Relaxed structures: NaCl3

A uniaxial stress strained NaCl3 along [1-100]. Positive strain is tensile. The atoms and the rest of the lattice relaxed, so that the only stress is the imposed one.

NaCl3 (R-3m), relaxed in MS1 (VASP):
{"group": "R-3m", "cell": {"a": 4.333, "c": 21.622}, "sites": [["Cl", "3b", 0, 0, 0.5], ["Cl", "6c", 0, 0, 0.3942], ["Na", "3a", 0, 0, 0]]}

NaCl3 (R-3m), -1% uniaxial strain along [1-100], relaxed in PBEsol (VASP) (doubtful):
{"group": "C2/m", "cell": {"a": 7.485, "b": 4.397, "c": 7.532, "beta": 109.9}, "sites": [["Cl", "2d", 0, 0.5, 0.5], ["Cl", "4i", 0.103, 0.5, 0.821], ["Na", "2a", 0, 0, 0]]}

NaCl3 (R-3m), -1% uniaxial strain along [1-100], relaxed in MS1 (VASP) (doubtful: the cells may differ in a second way, such as a distortion that only some of them made, so their differences needn't come from the stated change):
{"group": "C2/m", "cell": {"a": 7.436, "b": 4.415, "c": 7.751, "beta": 112.44}, "sites": [["Cl", "2d", 0, 0.5, 0.5], ["Cl", "4i", 0.0905, 0.5, 0.8175], ["Na", "2a", 0, 0, 0]]}

NaCl3 (R-3m), -0.5% uniaxial strain along [1-100], relaxed in PBEsol (VASP) (doubtful):
{"group": "C2/m", "cell": {"a": 7.523, "b": 4.382, "c": 7.521, "beta": 109.76}, "sites": [["Cl", "2d", 0, 0.5, 0.5], ["Cl", "4i", 0.105, 0.5, 0.8212], ["Na", "2a", 0, 0, 0]]}

NaCl3 (R-3m), -0.5% uniaxial strain along [1-100], relaxed in MS1 (VASP) (doubtful: the cells may differ in a second way, such as a distortion that only some of them made, so their differences needn't come from the stated change):
{"group": "C2/m", "cell": {"a": 7.472, "b": 4.404, "c": 7.745, "beta": 112.34}, "sites": [["Cl", "2d", 0, 0.5, 0.5], ["Cl", "4i", 0.0923, 0.5, 0.8177], ["Na", "2a", 0, 0, 0]]}

NaCl3 (R-3m), +0.5% uniaxial strain along [1-100], relaxed in PBEsol (VASP) (doubtful):
{"group": "C2/m", "cell": {"a": 7.599, "b": 4.351, "c": 7.499, "beta": 109.48}, "sites": [["Cl", "2d", 0, 0.5, 0.5], ["Cl", "4i", 0.109, 0.5, 0.8216], ["Na", "2a", 0, 0, 0]]}

NaCl3 (R-3m), +0.5% uniaxial strain along [1-100], relaxed in MS1 (VASP) (doubtful: the cells may differ in a second way, such as a distortion that only some of them made, so their differences needn't come from the stated change):
{"group": "C2/m", "cell": {"a": 7.545, "b": 4.383, "c": 7.734, "beta": 112.13}, "sites": [["Cl", "2d", 0, 0.5, 0.5], ["Cl", "4i", 0.0957, 0.5, 0.8183], ["Na", "2a", 0, 0, 0]]}

NaCl3 (R-3m), +0.5% uniaxial strain along [1-100], relaxed in r2SCAN (GPAW) (doubtful: the cells may differ in a second way, such as a distortion that only some of them made, so their differences needn't come from the stated change):
{"group": "C2/m", "cell": {"a": 7.405, "b": 4.282, "c": 7.761, "beta": 112.02}, "sites": [["Cl", "2d", 0, 0.5, 0.5], ["Cl", "4i", 0.0939, 0.5, 0.8167], ["Na", "2a", 0, 0, 0]]}

NaCl3 (R-3m), +0.5% uniaxial strain along [1-100], relaxed in vdW-DF-cx (SIESTA):
{"group": "C2/m", "cell": {"a": 7.536, "b": 4.322, "c": 7.673, "beta": 109.35}, "sites": [["Cl", "2d", 0, 0.5, 0.5], ["Cl", "4i", 0.1067, 0.5, 0.8199], ["Na", "2a", 0, 0, 0]]}

NaCl3 (R-3m), +1% uniaxial strain along [1-100], relaxed in PBEsol (VASP) (doubtful):
{"group": "C2/m", "cell": {"a": 7.637, "b": 4.342, "c": 7.489, "beta": 109.41}, "sites": [["Cl", "2d", 0, 0.5, 0.5], ["Cl", "4i", 0.1105, 0.5, 0.8219], ["Na", "2a", 0, 0, 0]]}

NaCl3 (R-3m), +1% uniaxial strain along [1-100], relaxed in MS1 (VASP) (doubtful: the cells may differ in a second way, such as a distortion that only some of them made, so their differences needn't come from the stated change):
{"group": "C2/m", "cell": {"a": 7.588, "b": 4.266, "c": 7.428, "beta": 105.12}, "sites": [["Cl", "2d", 0, 0.5, 0.5], ["Cl", "4i", 0.1219, 0.5, 0.8161], ["Na", "2a", 0, 0, 0]]}

NaCl3 (R-3m), +1% uniaxial strain along [1-100], other dimensions held, relaxed in PBEsol (VASP) (doubtful):
{"group": "C2/m", "cell": {"a": 7.636, "b": 4.365, "c": 7.519, "beta": 109.79}, "sites": [["Cl", "2d", 0, 0.5, 0.5], ["Cl", "4i", 0.1085, 0.5, 0.8216], ["Na", "2a", 0, 0, 0]]}

NaCl3 (R-3m), +1% uniaxial strain along [1-100], other dimensions held, relaxed in MS1 (VASP):
{"group": "C2/m", "cell": {"a": 7.58, "b": 4.333, "c": 7.637, "beta": 109.32}, "sites": [["Cl", "2d", 0, 0.5, 0.5], ["Cl", "4i", 0.1071, 0.5, 0.8178], ["Na", "2a", 0, 0, 0]]}

NaCl3 (R-3m), +1% uniaxial strain along [1-100], other dimensions held, relaxed in r2SCAN (GPAW):
{"group": "C2/m", "cell": {"a": 7.439, "b": 4.252, "c": 7.652, "beta": 108.91}, "sites": [["Cl", "2d", 0, 0.5, 0.5], ["Cl", "4i", 0.1069, 0.5, 0.8165], ["Na", "2a", 0, 0, 0]]}

NaCl3 (R-3m), +1% uniaxial strain along [1-100], other dimensions held, relaxed in vdW-DF-cx (SIESTA):
{"group": "C2/m", "cell": {"a": 7.573, "b": 4.329, "c": 7.672, "beta": 109.21}, "sites": [["Cl", "2d", 0, 0.5, 0.5], ["Cl", "4i", 0.1082, 0.5, 0.8198], ["Na", "2a", 0, 0, 0]]}
